Relaxed structures: TaNbC

The amount of Pb in TaNbC was varied, by putting it in place of one Ta atom in cells of 27, 18 and 12 atoms. In each cell the atoms and the lattice relaxed.

Pb substituting for Ta in TaNbC (P3m1), 11.1% Pb, relaxed in PBEsol (GPAW):
{"group": "R3m", "cell": {"a": 9.337, "c": 14.933}, "sites": [["C", "9b", 0.1029, 0.5515, 0.5519], ["C", "9b", 0.1105, 0.5553, 0.2208], ["C", "9b", 0.1108, 0.2216, 0.223], ["Nb", "9b", 0.2188, 0.1094, 0.8046], ["Nb", "9b", 0.2213, 0.4427, 0.8078], ["Nb", "9b", 0.2218, 0.4436, 0.1375], ["Pb", "3a", 0, 0, 0.9967], ["Ta", "3a", 0, 0, 0.3074], ["Ta", "3a", 0, 0, 0.6355], ["Ta", "18c", 0.0006, 0.3337, 0.6373]]}

Pb substituting for Ta in TaNbC (P3m1), 16.7% Pb, relaxed in PBEsol (GPAW):
{"group": "P31m", "cell": {"a": 5.396, "c": 10.053}, "sites": [["C", "3c", 0, 0.3307, 0.9961], ["C", "3c", 0, 0.3484, 0.5116], ["Nb", "3c", 0, 0.6547, 0.1185], ["Nb", "3c", 0, 0.6778, 0.6298], ["Pb", "1a", 0, 0, 0.3325], ["Ta", "1a", 0, 0, 0.8775], ["Ta", "2b", "1/3", "2/3", 0.3881], ["Ta", "2b", "1/3", "2/3", 0.8729]]}

Pb substituting for Ta in TaNbC (P3m1), 25% Pb, relaxed in PBEsol (GPAW):
12
Lattice="-3.1207 0.0043 -5.0643 3.1207 0.0043 -5.0643 3.1207 -5.4152 0.0047" pbc="T T T"
C 0.049 -0.022 -10.046
Ta 1.56 -4.538 -6.226
Ta -0.003 -1.776 -6.243
Ta 3.124 -1.776 -6.243
C -1.56 -2.654 -5.051
C 1.56 -2.709 -5.039
C -0.049 -0.027 -4.982
Nb -0.064 -3.591 -3.851
Nb 3.184 -3.591 -3.851
Nb -1.56 -0.961 -3.764
Nb 1.56 -0.897 -3.756
Pb 1.56 -4.482 -1.697
